Relaxed structures: SiO2

Films of SiO2 with (010) faces were cut to different thicknesses. Each has the bulk's composition, and bare surfaces. The in-plane lattice was held at the bulk's, and all atoms relaxed.

The (010) surface of SiO2 (Pna21), 7.1 Å film, relaxed in PBE (Quantum ESPRESSO):
12
Lattice="5.0822 0 0 0 5.1331 0 0 0 19.522" pbc="T T F"
O 2.853 1.881 6.691
Si 2.503 0.606 7.447
O 1.031 5.098 7.65
O 3.529 4.862 8.35
Si 5.076 4.788 8.87
O 0.255 3.297 9.455
O 0.255 0.731 10.067
Si 5.076 2.221 10.652
O 3.529 2.295 11.172
O 1.031 2.532 11.872
Si 2.503 3.173 12.075
O 2.853 4.448 12.831

The (010) surface of SiO2 (Pna21), 10.7 Å film, relaxed in PBE (Quantum ESPRESSO):
18
Lattice="5.0822 0 0 0 5.1331 0 0 0 23.087" pbc="T T F"
O 2.877 2.004 6.673
Si 2.521 0.737 7.44
O 1.042 0.121 7.67
O 3.543 4.981 8.334
Si 5.081 4.925 8.877
O 0.282 3.441 9.47
O 0.213 0.87 10.083
Si 5.06 2.374 10.657
O 3.521 2.526 11.168
O 0.98 2.607 11.919
Si 2.519 2.759 12.43
O 2.754 4.263 13.004
O 2.823 1.692 13.617
Si 2.54 0.209 14.21
O 1.002 0.152 14.753
O 3.583 5.012 15.417
Si 5.062 4.396 15.647
O 0.336 3.129 16.414

The (010) surface of SiO2 (Pna21), 14.3 Å film, relaxed in PBE (Quantum ESPRESSO):
24
Lattice="5.0822 0 0 0 5.1331 0 0 0 26.652" pbc="T T F"
O 2.87 1.943 6.675
Si 2.52 0.675 7.444
O 1.046 0.049 7.67
O 3.546 4.929 8.345
Si 0.003 4.86 8.881
O 0.272 3.373 9.471
O 0.235 0.803 10.086
Si 5.07 2.305 10.662
O 3.534 2.433 11.184
O 0.993 2.554 11.917
Si 2.529 2.688 12.438
O 2.792 4.185 13.016
O 2.792 1.619 13.636
Si 2.529 0.122 14.214
O 0.993 5.121 14.735
O 3.534 5 15.468
Si 5.07 4.871 15.99
O 0.235 3.37 16.566
O 0.272 0.807 17.181
Si 0.003 2.293 17.771
O 3.546 2.362 18.307
O 1.046 2.615 18.982
Si 2.52 3.242 19.208
O 2.87 4.51 19.977
